LaY2Co4Sn2 (C2/m)

LaY2Co4Sn2 was derived from LaY2Co4Ga2 (C2/m) by replacing Ga by Sn.

Structure relaxed by r2SCAN in the program VASP. Relaxed separately: PBEsol (VASP) and the machine-learned potential SevenNet-l3i5.

Computing times, on virtual CPUs of a shared AMD EPYC server
Method | k-points | One run
r2SCAN (VASP) | 9×9×4 | not given
r2SCAN (GPAW) | 9×9×4 | 30 min on 8 CPUs
PBEsol (VASP) | 9×9×4 | not given
SevenNet-l3i5 | n/a | under 1 s on 1 CPU
PBEsol+DMFT (w2dynamics) | 8×8×4 | not given
One run is the wall time to compute the 9-atom cell from scratch, at fixed geometry with those k-points, plus any analysis of its bands, orbitals and charges, which differs between methods. DMFT's k-points and times are for primitive cells, which can have fewer atoms, and one run covers its bands and all the iterations of its loop.

r2SCAN tends to overstate a metal's moments. The density of states is a broadened average over interpolated bands, and can be 20% or more from the value at the Fermi level itself. The spins were started parallel, and another order may lie lower.

The crystal is monoclinic (C2/m). Its primitive cell in POSCAR format:
LaY2Co4Sn2
1.0
-0.6286 -2.1037 -5.1757
-0.6286 2.1037 -5.1757
8.4712 0 -0.1783
Co Sn Y La
4 2 2 1
Direct
0.0679 0.0679 0.6095
0.9321 0.9321 0.3905
0.249 0.249 0.9351
0.751 0.751 0.0649
0.3304 0.3304 0.2376
0.6696 0.6696 0.7624
0.3687 0.3687 0.6179
0.6313 0.6313 0.3821
0 0 0

Property | r2SCAN | PBEsol | SevenNet-l3i5
Formation energy (eV/atom) | −0.328 | −0.371 | −0.406
Spin moment per atom (μB) | 0.45 | 0.12 | n/a
Volume per atom (Å³) | 20.55 | 19.15 | 19.95
Bulk modulus (GPa) | n/a | n/a | 84
Density of states at E_F (states/eV per atom) | 0.65 | 0.89 | n/a

It has no band gap in r2SCAN, and the states at the Fermi level are mainly Co d. Dynamical mean-field theory (PBEsol+DMFT in w2dynamics; U = 7.3 eV and J = 0.88 eV on Co d; no 4f states) describes the paramagnet at 600 K. Such results depend on U and J. The paramagnet is a Fermi liquid. It has a mass enhancement of 1.6 and no large unscreened d moment.

At 0 K, SevenNet-l3i5 finds no imaginary vibration in a supercell of 72 atoms.